Computed properties of La3AuCu2 (P4/mmm)

This crystal was modelled from La3AuZn2 (P4/mmm) by replacing Zn by Cu.

How was it computed?
r2SCAN: meta-GGA DFT (our DFT code), gave the structure
HSE06: hybrid DFT (our DFT code), relaxed for itself

Computing times, on virtual CPUs of a shared Intel Xeon server
Method | k-points | One run
r2SCAN (our DFT code) | 9×9×3 | 49 s on 1 CPU
r2SCAN+D3(BJ)-ATM (our DFT code) | 9×9×3 | 32 s on 1 CPU
HSE06 (our DFT code) | 7×7×3 | 67 s on 4 CPUs
HSE12 (our DFT code) | 7×7×3 | 58 s on 4 CPUs
One run is the wall time to compute the 6-atom cell from scratch, at fixed geometry with those k-points, plus any analysis of its bands, orbitals and charges, which differs between methods.

The plasma energy is the unscreened one, from the bands' slopes on the Fermi surface, which was sampled on a fine grid of its own, and not on the k-mesh. It is not the plasmon's energy, which is shifted by transitions between bands. Among metals that have been measured, Drude fits to optical data mostly come within 10% of such values for simple and noble metals. They are up to about 40% lower for transition metals and their compounds, and lower still for strongly correlated ones. The mean over directions is a root mean square. Spin-orbit coupling can matter with Au: in tests on metals with 5d elements, it lowered the plasma energy by 5% typically and 17% at most. The product ρλ of resistivity and mean free path follows from the Fermi surface alone, which was sampled on a fine grid of its own, and not on the k-mesh. It assumes one mean free path λ for all electrons, and gives neither ρ nor λ by itself. The smaller it is, the less resistivity a thin film's or wire's surfaces add. As a guide to real films it is rough: among metals that have been measured, fits to resistivity against thickness match it for some, and are larger for most, at times tenfold. The mean over directions is a harmonic one. Spin-orbit coupling can matter with Au: in tests on W and Pt, it raised ρλ by 10 to 25%. HSE06 tends to make a metal's bands too wide and its moments too large, so a GGA is often nearer to measurement.

Where are the atoms?
data_La3AuCu2
_symmetry_space_group_name_H-M 'P4/mmm'
_symmetry_Int_Tables_number 123
_cell_length_a 3.693
_cell_length_b 3.693
_cell_length_c 11.077
_cell_angle_alpha 90
_cell_angle_beta 90
_cell_angle_gamma 90
loop_
_atom_site_label
_atom_site_fract_x
_atom_site_fract_y
_atom_site_fract_z
Cu1 0.5 0.5 0.1597
La1 0 0 0
La2 0 0 0.3264
Au1 0.5 0.5 0.5

What does the calculation predict?
Formation energy (eV/atom): r2SCAN gives −0.359, HSE06 gives −0.355
Volume per atom (Å³): r2SCAN gives 25.18, HSE06 gives 25.81
Drude plasma energy (mean over directions), in eV: r2SCAN gives 5.13
Resistivity times mean free path, ρλ (mean over directions), in 10⁻¹⁶ Ω m²: r2SCAN gives 11.3

It has no band gap in r2SCAN. It has none in HSE06 or HSE12 either. VdW-DF2 in the program VASP disagrees on the formation energy, giving −0.522 eV/atom.

What is known of its stability?
At 0 K, PBEsol in our DFT code finds no imaginary vibration at the zone centre, though the machine-learned potential PET-OMAD-S finds it unstable, with imaginary vibration in a supercell of 24 atoms (down to 26i cm⁻¹).